La2AuHgSi2 (P-6m2)

This crystal was modelled from La2AuZnSi2 (P-6m2) by replacing Zn by Hg.

How was it computed?
r2SCAN: meta-GGA DFT (VASP), gave the structure
HSE06: hybrid DFT (VASP), at the r2SCAN geometry
PBEsol: plane-wave DFT (VASP), relaxed for itself
SevenNet-0: machine-learned potential, relaxed for itself

Computing times, on virtual CPUs of a shared Intel Xeon server
Method | k-points | One run
r2SCAN (VASP) | 11×11×5 | not given
PBEsol (VASP) | 11×11×5 | not given
rSCAN (Quantum ESPRESSO) | 11×11×5 | 10 min on 8 CPUs
HSE06 (VASP) | 10×10×4 | not given
HSE12s (VASP) | 10×10×4 | not given
SevenNet-0 | n/a | under 1 s on 1 CPU
One run is the wall time to compute the 6-atom cell from scratch, at fixed geometry with those k-points, plus any analysis of its bands, orbitals and charges, which differs between methods. HSE06 (VASP) takes its exact exchange from every second k-point along each axis.

HSE06 tends to make a metal's bands too wide and its moments too large, so a GGA is often nearer to measurement. The density of states is a broadened average over interpolated bands, and can be 20% or more from the value at the Fermi level itself.

Where are the atoms?
The crystal is hexagonal (P-6m2). Its primitive cell in extended XYZ format, in Å:
6
Lattice="4.3738 0 0 -2.1869 3.7878 0 0 0 8.7691" pbc="T T T"
Si 0 2.525 4.385
Si 2.187 1.263 0
Hg 2.187 1.263 4.385
La 0 0 2.094
La 0 0 6.675
Au 0 2.525 0

What does the calculation predict?
Formation energy (eV/atom): r2SCAN gives −0.783, PBEsol gives −0.739, SevenNet-0 gives −0.705
Volume per atom (Å³): r2SCAN gives 24.21, PBEsol gives 23.38, SevenNet-0 gives 24.54
Bulk modulus (GPa): SevenNet-0 gives 73
Density of states at E_F (states/eV per atom): r2SCAN gives 0.65, HSE06 gives 0.51, PBEsol gives 0.80

It has no band gap in r2SCAN. It has none in HSE06 or HSE12s either. r2SCAN in the program GPAW has no result, as it didn't converge within the allowed steps.

What is known of its stability?
At 0 K, SevenNet-0 finds no imaginary vibration in a supercell of 24 atoms.